Relaxed structures: In2GaN3

In In2GaN3, one Ga atom in 6 was replaced by Al, Zn or Pb. All runs used one cell of 36 atoms, in which the atoms and the lattice relaxed.

In2GaN3 (Cc), relaxed in SOGGA (VASP):
{"group": "Cc", "cell": {"a": 10.233, "b": 5.916, "c": 6.444, "beta": 121.47}, "sites": [["Ga", "4a", 0.0827, 0.0775, 0.0012], ["In", "4a", 0.2494, 0.4121, 0.4879], ["In", "4a", 0.4163, 0.0882, 0.0099], ["N", "4a", 0.0487, 0.3938, 0.9018], ["N", "4a", 0.1938, 0.0665, 0.3627], ["N", "4a", 0.3891, 0.4247, 0.8765]]}

In2GaN3 (Cc), relaxed in HSE06 (our DFT code):
{"group": "Cc", "cell": {"a": 10.257, "b": 5.93, "c": 6.459, "beta": 121.54}, "sites": [["Ga", "4a", 0.0825, 0.078, 0.0009], ["In", "4a", 0.2496, 0.4126, 0.489], ["In", "4a", 0.4163, 0.0881, 0.0087], ["N", "4a", 0.0482, 0.3948, 0.9001], ["N", "4a", 0.1947, 0.0676, 0.3641], ["N", "4a", 0.3886, 0.4246, 0.8772]]}

Al substituting for Ga in In2GaN3 (Cc), 1 in 6, relaxed in r2SCAN (our DFT code):
36
Lattice="3.3946 0.0007 -5.4891 -6.8647 0.0008 -5.5356 -5.1298 8.8992 -0.0244" pbc="T T T"
N -4.303 2.334 -10.496
N -7.881 8.455 -10.362
N -5.927 5.542 -10.285
In -4.279 2.431 -8.332
Ga -6.011 5.476 -8.29
In -7.774 8.382 -8.222
N -0.867 0.629 -7.713
N -5.998 3.597 -7.745
N -4.487 0.423 -7.617
N -4.449 6.385 -7.593
N -2.495 3.36 -7.519
N -7.624 6.329 -7.538
In -0.834 0.522 -5.553
In -5.972 3.494 -5.585
In -0.842 6.462 -5.571
In -4.339 0.52 -5.472
Ga 2.548 0.453 -5.5
Ga -2.579 3.426 -5.523
Ga -7.709 6.394 -5.546
In 0.793 3.489 -5.434
In -4.337 6.466 -5.449
N -2.568 5.306 -4.981
N -7.7 8.272 -5.005
N -1.017 2.521 -4.827
N -4.19 2.568 -4.774
N -6.146 5.489 -4.849
N -4.188 8.51 -4.719
Ga -4.275 2.504 -2.779
In -2.546 5.416 -2.819
In -7.663 8.378 -2.845
Al -4.275 8.435 -2.776
In -0.899 2.436 -2.684
In -6.028 5.418 -2.706
N -4.265 6.606 -2.248
N -2.712 3.414 -2.088
N -0.72 0.369 -2.016

Al substituting for Ga in In2GaN3 (Cc), 1 in 6, relaxed in PBEsol (our DFT code):
36
Lattice="3.3894 0.0008 -5.4879 -6.8491 0.0007 -5.5314 -5.1192 8.8796 -0.0229" pbc="T T T"
N -4.292 2.332 -10.485
N -7.859 8.436 -10.357
N -5.913 5.527 -10.278
In -4.268 2.428 -8.327
Ga -5.998 5.463 -8.285
In -7.754 8.364 -8.221
N -0.864 0.625 -7.706
N -5.984 3.587 -7.735
N -4.471 0.425 -7.612
N -4.435 6.372 -7.589
N -2.489 3.355 -7.514
N -7.608 6.317 -7.532
In -0.832 0.519 -5.551
In -5.959 3.483 -5.58
In -0.839 6.446 -5.569
In -4.327 0.518 -5.472
Ga 2.543 0.454 -5.5
Ga -2.574 3.419 -5.521
Ga -7.693 6.38 -5.542
In 0.795 3.481 -5.436
In -4.325 6.451 -5.45
N -2.562 5.296 -4.974
N -7.683 8.256 -4.996
N -1.01 2.514 -4.826
N -4.181 2.56 -4.769
N -6.129 5.476 -4.846
N -4.179 8.489 -4.718
Ga -4.267 2.498 -2.777
In -2.54 5.405 -2.817
In -7.647 8.362 -2.841
Al -4.267 8.417 -2.774
In -0.895 2.431 -2.687
In -6.014 5.406 -2.708
N -4.256 6.586 -2.241
N -2.703 3.407 -2.087
N -0.722 0.373 -2.013

Al substituting for Ga in In2GaN3 (Cc), 1 in 6, relaxed in SOGGA (VASP):
36
Lattice="3.381 0.0009 -5.4701 -6.8362 0.0007 -5.5159 -5.1084 8.8626 -0.0242" pbc="T T T"
N -4.284 2.326 -10.46
N -7.848 8.42 -10.325
N -5.902 5.52 -10.246
In -4.26 2.422 -8.305
Ga -5.987 5.454 -8.261
In -7.741 8.346 -8.192
N -0.863 0.626 -7.689
N -5.973 3.582 -7.719
N -4.464 0.425 -7.586
N -4.431 6.359 -7.564
N -2.484 3.345 -7.49
N -7.592 6.302 -7.509
In -5.945 3.479 -5.567
In -0.837 6.435 -5.554
In -4.32 0.52 -5.45
In -0.83 0.52 -5.536
Ga 2.536 0.453 -5.483
Ga -2.569 3.412 -5.504
Ga -7.677 6.367 -5.527
In 0.791 3.476 -5.414
In -4.318 6.44 -5.429
N -2.557 5.285 -4.965
N -7.667 8.239 -4.989
N -1.012 2.51 -4.809
N -4.172 2.559 -4.754
N -6.121 5.466 -4.831
N -4.17 8.477 -4.706
Ga -4.259 2.494 -2.769
In -2.533 5.392 -2.811
In -7.631 8.343 -2.836
Al -4.259 8.401 -2.767
In -0.895 2.425 -2.674
In -6.004 5.394 -2.696
N -4.247 6.573 -2.241
N -2.701 3.4 -2.08
N -0.721 0.37 -2.005

Al substituting for Ga in In2GaN3 (Cc), 1 in 6, relaxed in r2SCAN+rVV10 (our DFT code):
36
Lattice="3.3848 0.0007 -5.4726 -6.8485 0.0008 -5.5213 -5.1168 8.8775 -0.0255" pbc="T T T"
N -4.294 2.329 -10.471
N -5.914 5.53 -10.256
N -7.864 8.434 -10.332
In -4.268 2.424 -8.312
Ga -5.998 5.463 -8.268
In -7.756 8.36 -8.196
N -0.866 0.627 -7.695
N -5.984 3.589 -7.728
N -4.478 0.423 -7.594
N -4.441 6.37 -7.57
N -2.491 3.35 -7.497
N -7.606 6.311 -7.518
In -5.956 3.486 -5.572
In -0.84 6.447 -5.558
In -4.33 0.52 -5.454
In -0.832 0.522 -5.54
Ga 2.54 0.452 -5.485
Ga -2.574 3.417 -5.508
Ga -7.69 6.377 -5.533
In 0.789 3.482 -5.414
In -4.328 6.452 -5.431
N -2.562 5.293 -4.971
N -7.68 8.252 -4.997
N -1.017 2.514 -4.811
N -4.181 2.564 -4.76
N -6.133 5.475 -4.834
N -4.179 8.492 -4.707
Ga -4.265 2.498 -2.773
In -2.539 5.401 -2.814
In -7.643 8.357 -2.841
Al -4.265 8.415 -2.77
In -0.898 2.429 -2.672
In -6.014 5.403 -2.696
N -4.254 6.589 -2.246
N -2.707 3.406 -2.081
N -0.719 0.367 -2.01

Al substituting for Ga in In2GaN3 (Cc), 1 in 6, relaxed in HSE06 (our DFT code):
36
Lattice="3.3913 0.0006 -5.4798 -6.8485 0.0006 -5.5203 -5.12 8.8817 -0.0212" pbc="T T T"
N -4.29 2.336 -10.463
N -5.914 5.525 -10.266
N -7.853 8.437 -10.338
In -4.27 2.427 -8.308
Ga -5.995 5.462 -8.268
In -7.753 8.367 -8.205
N -0.862 0.621 -7.689
N -5.984 3.585 -7.717
N -4.468 0.424 -7.601
N -4.43 6.373 -7.576
N -2.49 3.359 -7.507
N -7.609 6.321 -7.523
In -5.96 3.485 -5.565
In -0.84 6.449 -5.555
In -4.327 0.517 -5.463
In -0.833 0.52 -5.536
Ga 2.547 0.455 -5.488
Ga -2.571 3.422 -5.51
Ga -7.691 6.383 -5.53
In 0.797 3.48 -5.429
In -4.324 6.45 -5.439
N -2.561 5.301 -4.962
N -7.684 8.261 -4.982
N -1.005 2.515 -4.82
N -4.183 2.557 -4.767
N -6.125 5.477 -4.838
N -4.182 8.488 -4.713
Ga -4.266 2.496 -2.77
In -2.542 5.406 -2.808
In -7.649 8.362 -2.829
Al -4.265 8.417 -2.767
In -0.894 2.433 -2.684
In -6.014 5.41 -2.703
N -4.257 6.587 -2.234
N -2.699 3.409 -2.086
N -0.722 0.375 -2.016

Zn substituting for Ga in In2GaN3 (Cc), 1 in 6, relaxed in r2SCAN (our DFT code):
36
Lattice="3.3982 -0.0005 -5.5192 -6.8684 -0.0003 -5.5637 -5.1335 8.9241 -0.0216" pbc="T T T"
N -4.302 2.349 -10.523
N -7.888 8.48 -10.422
N -5.929 5.551 -10.332
In -4.28 2.443 -8.363
Ga -6.014 5.487 -8.335
In -7.784 8.401 -8.276
N -0.879 0.631 -7.765
N -6.006 3.609 -7.776
N -4.41 0.473 -7.607
N -7.626 6.348 -7.572
N -4.447 6.386 -7.645
N -2.494 3.372 -7.546
In -0.842 0.52 -5.598
In -5.977 3.498 -5.612
Ga -7.713 6.415 -5.569
In -0.848 6.478 -5.6
In -4.33 0.524 -5.483
Ga 2.545 0.471 -5.546
Ga -2.58 3.439 -5.549
In 0.801 3.496 -5.469
In -4.331 6.477 -5.491
N -2.569 5.314 -4.985
N -7.698 8.287 -4.999
N -1.013 2.526 -4.863
N -6.146 5.501 -4.884
N -4.19 8.525 -4.871
N -4.192 2.583 -4.784
Ga -4.281 2.512 -2.787
In -2.547 5.42 -2.823
In -7.666 8.399 -2.835
Zn -4.28 8.461 -2.814
In -0.899 2.447 -2.717
In -6.028 5.423 -2.735
N -4.27 6.525 -2.219
N -2.71 3.414 -2.095
N -0.798 0.434 -1.994

Zn substituting for Ga in In2GaN3 (Cc), 1 in 6, relaxed in PBEsol (our DFT code):
36
Lattice="3.3909 -0.0004 -5.5148 -6.8514 -0.0004 -5.5579 -5.1212 8.9016 -0.0209" pbc="T T T"
N -4.291 2.344 -10.51
N -7.865 8.457 -10.411
N -5.915 5.534 -10.322
In -4.27 2.438 -8.355
Ga -6 5.472 -8.328
In -7.764 8.381 -8.271
N -0.876 0.627 -7.754
N -5.992 3.598 -7.764
N -4.402 0.469 -7.603
N -7.608 6.335 -7.564
N -4.432 6.371 -7.638
N -2.488 3.366 -7.539
In -0.838 0.516 -5.592
In -5.962 3.488 -5.606
Ga -7.695 6.399 -5.564
In -0.846 6.46 -5.595
In -4.318 0.522 -5.483
Ga 2.539 0.469 -5.543
Ga -2.574 3.431 -5.545
In 0.801 3.487 -5.468
In -4.318 6.461 -5.489
N -2.563 5.303 -4.976
N -7.68 8.269 -4.991
N -1.008 2.519 -4.858
N -6.128 5.486 -4.879
N -4.18 8.501 -4.856
N -4.183 2.573 -4.779
Ga -4.272 2.505 -2.785
In -2.542 5.41 -2.82
In -7.647 8.38 -2.832
Zn -4.271 8.439 -2.813
In -0.895 2.439 -2.717
In -6.011 5.41 -2.735
N -4.26 6.515 -2.215
N -2.701 3.407 -2.093
N -0.791 0.431 -1.993

Zn substituting for Ga in In2GaN3 (Cc), 1 in 6, relaxed in SOGGA (VASP):
36
Lattice="3.3816 -0.0006 -5.4978 -6.8381 -0.0003 -5.5442 -5.1101 8.8851 -0.0224" pbc="T T T"
N -4.284 2.338 -10.485
N -7.854 8.442 -10.381
N -5.905 5.527 -10.293
In -4.261 2.432 -8.334
Ga -5.99 5.463 -8.306
In -7.751 8.363 -8.244
N -0.877 0.627 -7.738
N -5.981 3.593 -7.75
N -4.397 0.469 -7.578
N -4.428 6.358 -7.615
N -2.484 3.356 -7.516
N -7.593 6.32 -7.543
In -0.837 0.517 -5.58
In -5.95 3.482 -5.594
Ga -7.68 6.387 -5.55
In -0.844 6.45 -5.582
In -4.311 0.523 -5.461
Ga 2.533 0.468 -5.526
Ga -2.57 3.424 -5.53
In -4.311 6.45 -5.47
In 0.797 3.482 -5.448
N -2.558 5.292 -4.968
N -7.664 8.252 -4.983
N -6.12 5.476 -4.865
N -1.01 2.514 -4.844
N -4.174 2.572 -4.765
N -4.172 8.488 -4.846
Ga -4.263 2.501 -2.778
In -2.535 5.397 -2.815
In -7.63 8.362 -2.827
Zn -4.263 8.425 -2.809
In -0.895 2.433 -2.706
In -6 5.398 -2.726
N -4.251 6.502 -2.215
N -2.698 3.4 -2.087
N -0.79 0.429 -1.986

Zn substituting for Ga in In2GaN3 (Cc), 1 in 6, relaxed in r2SCAN+rVV10 (our DFT code):
36
Lattice="3.3874 -0.0006 -5.5023 -6.8509 -0.0003 -5.5494 -5.1194 8.9013 -0.0228" pbc="T T T"
N -4.292 2.343 -10.496
N -7.87 8.458 -10.391
N -5.916 5.539 -10.303
In -4.27 2.436 -8.342
Ga -6 5.473 -8.314
In -7.766 8.378 -8.25
N -5.991 3.6 -7.758
N -0.878 0.629 -7.747
N -4.403 0.471 -7.583
N -7.607 6.33 -7.551
N -4.438 6.369 -7.62
N -2.489 3.361 -7.525
In -0.84 0.52 -5.584
In -5.96 3.49 -5.599
Ga -7.694 6.398 -5.555
In -0.846 6.464 -5.587
In -4.32 0.524 -5.463
Ga 2.538 0.469 -5.53
Ga -2.574 3.43 -5.535
In 0.797 3.489 -5.45
In -4.321 6.462 -5.472
N -2.562 5.301 -4.975
N -7.678 8.266 -4.989
N -6.132 5.486 -4.869
N -4.18 8.505 -4.855
N -1.013 2.52 -4.847
N -4.182 2.578 -4.771
Ga -4.27 2.506 -2.781
In -2.539 5.405 -2.818
In -7.644 8.376 -2.831
Zn -4.269 8.44 -2.809
In -0.897 2.439 -2.706
In -6.013 5.407 -2.726
N -4.258 6.51 -2.219
N -2.704 3.406 -2.088
N -0.794 0.43 -1.988

Zn substituting for Ga in In2GaN3 (Cc), 1 in 6, relaxed in HSE06 (our DFT code):
36
Lattice="3.3979 -0.0004 -5.5123 -6.8545 -0.0003 -5.5485 -5.1263 8.9115 -0.0176" pbc="T T T"
N -4.288 2.353 -10.493
N -7.862 8.466 -10.4
N -5.916 5.537 -10.315
In -4.269 2.443 -8.34
Ga -5.999 5.477 -8.315
In -7.764 8.392 -8.261
N -5.993 3.599 -7.75
N -0.873 0.626 -7.743
N -4.382 0.48 -7.589
N -7.613 6.345 -7.559
N -4.427 6.377 -7.632
N -2.488 3.373 -7.537
In -0.839 0.519 -5.583
In -5.967 3.492 -5.593
Ga -7.698 6.407 -5.552
In -0.846 6.466 -5.583
In -4.318 0.522 -5.474
Ga 2.544 0.474 -5.54
Ga -2.572 3.437 -5.537
In 0.806 3.489 -5.465
In -4.319 6.465 -5.485
N -2.564 5.312 -4.966
N -7.685 8.281 -4.976
N -1.001 2.522 -4.857
N -6.127 5.492 -4.874
N -4.184 8.506 -4.874
N -4.187 2.574 -4.778
Ga -4.273 2.507 -2.778
In -2.545 5.413 -2.811
In -7.657 8.388 -2.818
Zn -4.27 8.444 -2.804
In -0.895 2.447 -2.716
In -6.016 5.417 -2.731
N -4.263 6.5 -2.2
N -2.698 3.411 -2.091
N -0.806 0.445 -1.994

Pb substituting for Ga in In2GaN3 (Cc), 1 in 6, relaxed in r2SCAN (our DFT code):
36
Lattice="3.4432 0.0018 -5.5866 -6.924 0.0012 -5.6099 -5.183 8.9843 -0.0142" pbc="T T T"
N -4.323 2.374 -10.596
N -7.944 8.543 -10.55
N -5.949 5.577 -10.424
In -4.279 2.527 -8.432
Ga -6.052 5.513 -8.415
In -7.792 8.452 -8.378
N -0.879 0.654 -7.879
N -6.053 3.632 -7.837
N -4.465 6.416 -7.757
N -4.306 0.545 -7.622
N -2.487 3.408 -7.609
N -7.675 6.395 -7.644
In -0.893 0.55 -5.713
In -6.032 3.513 -5.662
Ga 2.596 0.516 -5.598
Ga -2.595 3.47 -5.601
Ga -7.774 6.459 -5.613
In -4.36 6.454 -5.619
In -0.85 6.48 -5.574
In -4.338 0.54 -5.468
In 0.823 3.511 -5.538
N -4.23 8.566 -5.094
N -2.598 5.345 -5.002
N -7.753 8.34 -5.027
N -1.013 2.548 -4.927
N -6.189 5.539 -4.943
N -4.223 2.618 -4.821
Ga -4.318 2.548 -2.811
In -0.925 2.53 -2.776
In -6.102 5.424 -2.791
In -2.543 5.425 -2.833
In -7.788 8.448 -2.85
Pb -4.323 8.52 -2.845
N -2.738 3.432 -2.1
N -4.31 6.438 -2.145
N -0.918 0.522 -1.977

Pb substituting for Ga in In2GaN3 (Cc), 1 in 6, relaxed in PBEsol (our DFT code):
36
Lattice="3.4356 0.0014 -5.5796 -6.9088 0.0009 -5.603 -5.1717 8.9635 -0.0137" pbc="T T T"
N -4.314 2.371 -10.582
N -7.923 8.521 -10.535
N -5.937 5.562 -10.411
In -4.271 2.523 -8.424
Ga -6.04 5.499 -8.405
In -7.773 8.431 -8.369
N -0.876 0.65 -7.863
N -6.04 3.621 -7.825
N -4.453 6.403 -7.745
N -4.296 0.543 -7.616
N -2.483 3.401 -7.6
N -7.66 6.381 -7.634
In -0.891 0.547 -5.702
In -6.019 3.503 -5.655
Ga 2.59 0.514 -5.587
Ga -2.59 3.462 -5.596
Ga -7.759 6.443 -5.608
In -4.35 6.439 -5.611
In -0.848 6.464 -5.568
In -4.328 0.539 -5.466
In 0.822 3.503 -5.533
N -4.222 8.545 -5.073
N -2.592 5.334 -4.995
N -7.737 8.323 -5.019
N -1.008 2.542 -4.921
N -6.174 5.525 -4.937
N -4.215 2.61 -4.815
Ga -4.31 2.542 -2.809
In -0.921 2.524 -2.775
In -6.089 5.413 -2.79
In -2.536 5.414 -2.832
In -7.772 8.429 -2.849
Pb -4.314 8.499 -2.837
N -2.729 3.426 -2.098
N -4.301 6.423 -2.143
N -0.916 0.519 -1.974

Pb substituting for Ga in In2GaN3 (Cc), 1 in 6, relaxed in SOGGA (VASP):
36
Lattice="3.4268 0.0014 -5.5618 -6.8946 0.0008 -5.5873 -5.1601 8.9438 -0.0147" pbc="T T T"
N -4.306 2.363 -10.554
N -7.911 8.502 -10.503
N -5.925 5.552 -10.379
In -4.262 2.516 -8.4
Ga -6.028 5.488 -8.381
In -7.758 8.41 -8.34
N -0.874 0.651 -7.847
N -6.028 3.615 -7.807
N -4.448 6.388 -7.721
N -4.292 0.542 -7.59
N -2.477 3.392 -7.575
N -7.643 6.364 -7.61
In -0.889 0.547 -5.689
Ga 2.584 0.511 -5.569
In -6.006 3.496 -5.641
Ga -2.585 3.453 -5.579
Ga -7.743 6.428 -5.593
In -4.342 6.425 -5.591
In -0.846 6.451 -5.552
In 0.818 3.497 -5.512
In -4.321 0.539 -5.442
N -4.213 8.527 -5.058
N -2.587 5.32 -4.984
N -7.72 8.302 -5.01
N -1.009 2.536 -4.906
N -6.164 5.513 -4.923
N -4.205 2.608 -4.8
Ga -4.301 2.538 -2.801
In -0.921 2.518 -2.764
In -6.077 5.4 -2.78
In -2.529 5.402 -2.825
In -7.753 8.409 -2.844
Pb -4.304 8.483 -2.83
N -2.727 3.418 -2.09
N -4.291 6.413 -2.141
N -0.912 0.515 -1.967

Pb substituting for Ga in In2GaN3 (Cc), 1 in 6, relaxed in r2SCAN+rVV10 (our DFT code):
36
Lattice="3.4327 0.0019 -5.5697 -6.906 0.0011 -5.5948 -5.1686 8.9601 -0.0152" pbc="T T T"
N -4.312 2.368 -10.568
N -7.925 8.519 -10.518
N -5.934 5.563 -10.394
In -4.268 2.519 -8.409
Ga -6.037 5.498 -8.393
In -7.773 8.427 -8.352
N -0.877 0.652 -7.861
N -6.037 3.622 -7.818
N -4.455 6.398 -7.734
N -4.297 0.544 -7.597
N -2.481 3.398 -7.586
N -7.655 6.376 -7.622
In -0.891 0.549 -5.699
Ga 2.588 0.514 -5.581
In -6.016 3.503 -5.648
Ga -2.589 3.46 -5.586
Ga -7.754 6.441 -5.599
In -4.349 6.437 -5.6
In -0.847 6.464 -5.56
In 0.819 3.503 -5.518
In -4.328 0.54 -5.448
N -4.219 8.544 -5.08
N -2.591 5.33 -4.99
N -7.731 8.318 -5.016
N -1.012 2.541 -4.912
N -6.174 5.523 -4.929
N -4.212 2.614 -4.807
Ga -4.307 2.543 -2.804
In -0.923 2.522 -2.767
In -6.086 5.409 -2.783
In -2.535 5.41 -2.827
In -7.765 8.424 -2.845
Pb -4.311 8.499 -2.839
N -2.731 3.424 -2.092
N -4.298 6.422 -2.142
N -0.915 0.519 -1.971

Pb substituting for Ga in In2GaN3 (Cc), 1 in 6, relaxed in HSE06 (our DFT code):
36
Lattice="3.4379 0.0014 -5.5729 -6.9094 0.0008 -5.5937 -5.1732 8.966 -0.0124" pbc="T T T"
N -4.313 2.374 -10.564
N -7.918 8.523 -10.52
N -5.94 5.56 -10.401
In -4.273 2.519 -8.407
Ga -6.039 5.499 -8.391
In -7.774 8.436 -8.356
N -0.876 0.645 -7.848
N -6.04 3.618 -7.809
N -4.45 6.405 -7.735
N -4.305 0.536 -7.613
N -2.486 3.405 -7.596
N -7.664 6.386 -7.628
In -0.888 0.547 -5.689
Ga 2.592 0.514 -5.581
In -6.021 3.506 -5.641
Ga -2.588 3.464 -5.586
Ga -7.757 6.447 -5.596
In -4.349 6.442 -5.603
In -0.849 6.467 -5.559
In -4.327 0.537 -5.463
In 0.824 3.502 -5.527
N -4.223 8.545 -5.056
N -2.592 5.34 -4.985
N -7.739 8.33 -5.008
N -1.003 2.542 -4.914
N -6.169 5.526 -4.929
N -4.218 2.606 -4.814
Ga -4.309 2.54 -2.803
In -0.921 2.524 -2.77
In -6.088 5.418 -2.783
In -2.541 5.416 -2.823
In -7.775 8.432 -2.838
Pb -4.315 8.501 -2.831
N -2.725 3.428 -2.097
N -4.302 6.436 -2.14
N -0.907 0.515 -1.981
